Relaxed structures: KAlTe2

In KAlTe2, every K atom was replaced by Li, Rb or Cs. Each began in the structure of KAlTe2, and the atoms and the lattice relaxed within its symmetry.

KAlTe2 (I4/mcm), relaxed in LDA (VASP):
{"group": "I4/mcm", "cell": {"a": 8.349, "c": 6.831}, "sites": [["Al", "4b", 0, 0.5, 0.25], ["K", "4a", 0, 0, 0.25], ["Te", "8h", 0.1703, 0.3297, 0]]}

KAlTe2 (I4/mcm), relaxed in SG4 (VASP):
{"group": "I4/mcm", "cell": {"a": 8.475, "c": 6.876}, "sites": [["Al", "4b", 0, 0.5, 0.25], ["K", "4a", 0, 0, 0.25], ["Te", "8h", 0.1683, 0.3317, 0.5]]}

KAlTe2 (I4/mcm), relaxed in TPSS (VASP):
{"group": "I4/mcm", "cell": {"a": 8.678, "c": 7.001}, "sites": [["Al", "4b", 0, 0.5, 0.25], ["K", "4a", 0, 0, 0.25], ["Te", "8h", 0.1638, 0.3362, 0.5]]}

LiAlTe2 (I4/mcm), unstable to distortion according to a learned potential, relaxed in PBEsol (Quantum ESPRESSO):
{"group": "I4/mcm", "cell": {"a": 7.86, "c": 6.677}, "sites": [["Al", "4b", 0, 0.5, 0.25], ["Li", "4a", 0, 0, 0.25], ["Te", "8h", 0.184, 0.316, 0]]}

LiAlTe2 (I4/mcm), unstable to distortion according to a learned potential, relaxed in LDA (VASP):
{"group": "I4/mcm", "cell": {"a": 7.798, "c": 6.649}, "sites": [["Al", "4b", 0, 0.5, 0.25], ["Li", "4a", 0, 0, 0.25], ["Te", "8h", 0.1846, 0.3154, 0]]}

LiAlTe2 (I4/mcm), unstable to distortion according to a learned potential, relaxed in SG4 (VASP):
{"group": "I4/mcm", "cell": {"a": 7.795, "c": 6.656}, "sites": [["Al", "4b", 0, 0.5, 0.25], ["Li", "4a", 0, 0, 0.25], ["Te", "8h", 0.1862, 0.3138, 0]]}

RbAlTe2 (I4/mcm), relaxed in PBEsol (Quantum ESPRESSO):
{"group": "I4/mcm", "cell": {"a": 8.719, "c": 6.951}, "sites": [["Al", "4b", 0, 0.5, 0.25], ["Rb", "4a", 0, 0, 0.25], ["Te", "8h", 0.1626, 0.3374, 0.5]]}

RbAlTe2 (I4/mcm), relaxed in LDA (VASP):
{"group": "I4/mcm", "cell": {"a": 8.575, "c": 6.888}, "sites": [["Al", "4b", 0, 0.5, 0.25], ["Rb", "4a", 0, 0, 0.25], ["Te", "8h", 0.165, 0.335, 0.5]]}

RbAlTe2 (I4/mcm), relaxed in SG4 (VASP):
{"group": "I4/mcm", "cell": {"a": 8.708, "c": 6.947}, "sites": [["Al", "4b", 0, 0.5, 0.25], ["Rb", "4a", 0, 0, 0.25], ["Te", "8h", 0.1628, 0.3372, 0.5]]}

RbAlTe2 (I4/mcm), relaxed in TPSS (VASP):
{"group": "I4/mcm", "cell": {"a": 8.924, "c": 7.075}, "sites": [["Al", "4b", 0, 0.5, 0.25], ["Rb", "4a", 0, 0, 0.25], ["Te", "8h", 0.1583, 0.3417, 0.5]]}

CsAlTe2 (I4/mcm), relaxed in r2SCAN (VASP):
{"group": "I4/mcm", "cell": {"a": 9.223, "c": 7.155}, "sites": [["Al", "4b", 0, 0.5, 0.25], ["Cs", "4a", 0, 0, 0.25], ["Te", "8h", 0.1512, 0.3488, 0.5]]}

CsAlTe2 (I4/mcm), relaxed in PBEsol (Quantum ESPRESSO):
{"group": "I4/mcm", "cell": {"a": 8.984, "c": 7.061}, "sites": [["Al", "4b", 0, 0.5, 0.25], ["Cs", "4a", 0, 0, 0.25], ["Te", "8h", 0.1563, 0.3437, 0.5]]}

CsAlTe2 (I4/mcm), relaxed in LDA (VASP):
{"group": "I4/mcm", "cell": {"a": 8.855, "c": 7.003}, "sites": [["Al", "4b", 0, 0.5, 0.25], ["Cs", "4a", 0, 0, 0.25], ["Te", "8h", 0.1582, 0.3418, 0.5]]}

CsAlTe2 (I4/mcm), relaxed in SG4 (VASP):
{"group": "I4/mcm", "cell": {"a": 8.98, "c": 7.068}, "sites": [["Al", "4b", 0, 0.5, 0.25], ["Cs", "4a", 0, 0, 0.25], ["Te", "8h", 0.1562, 0.3438, 0.5]]}

CsAlTe2 (I4/mcm), relaxed in TPSS (VASP):
{"group": "I4/mcm", "cell": {"a": 9.218, "c": 7.194}, "sites": [["Al", "4b", 0, 0.5, 0.25], ["Cs", "4a", 0, 0, 0.25], ["Te", "8h", 0.1518, 0.3482, 0.5]]}

RbAlTe2 (I4/mcm), held on the lattice of KAlTe2, relaxed in r2SCAN (VASP):
{"group": "I4/mcm", "cell": {"a": 8.672, "c": 6.968}, "sites": [["Al", "4b", 0, 0.5, 0.25], ["Rb", "4a", 0, 0, 0.25], ["Te", "8h", 0.1619, 0.3381, 0.5]]}

RbAlTe2 (I4/mcm), held on the lattice of KAlTe2, relaxed in PBEsol (Quantum ESPRESSO):
{"group": "I4/mcm", "cell": {"a": 8.482, "c": 6.881}, "sites": [["Al", "4b", 0, 0.5, 0.25], ["Rb", "4a", 0, 0, 0.25], ["Te", "8h", 0.167, 0.333, 0.5]]}

RbAlTe2 (I4/mcm), held on the lattice of KAlTe2, relaxed in LDA (VASP):
{"group": "I4/mcm", "cell": {"a": 8.35, "c": 6.831}, "sites": [["Al", "4b", 0, 0.5, 0.25], ["Rb", "4a", 0, 0, 0.25], ["Te", "8h", 0.1691, 0.3309, 0]]}

RbAlTe2 (I4/mcm), held on the lattice of KAlTe2, relaxed in SG4 (VASP):
{"group": "I4/mcm", "cell": {"a": 8.474, "c": 6.875}, "sites": [["Al", "4b", 0, 0.5, 0.25], ["Rb", "4a", 0, 0, 0.25], ["Te", "8h", 0.1673, 0.3327, 0.5]]}

RbAlTe2 (I4/mcm), held on the lattice of KAlTe2, relaxed in TPSS (VASP):
{"group": "I4/mcm", "cell": {"a": 8.677, "c": 7.001}, "sites": [["Al", "4b", 0, 0.5, 0.25], ["Rb", "4a", 0, 0, 0.25], ["Te", "8h", 0.1628, 0.3372, 0.5]]}
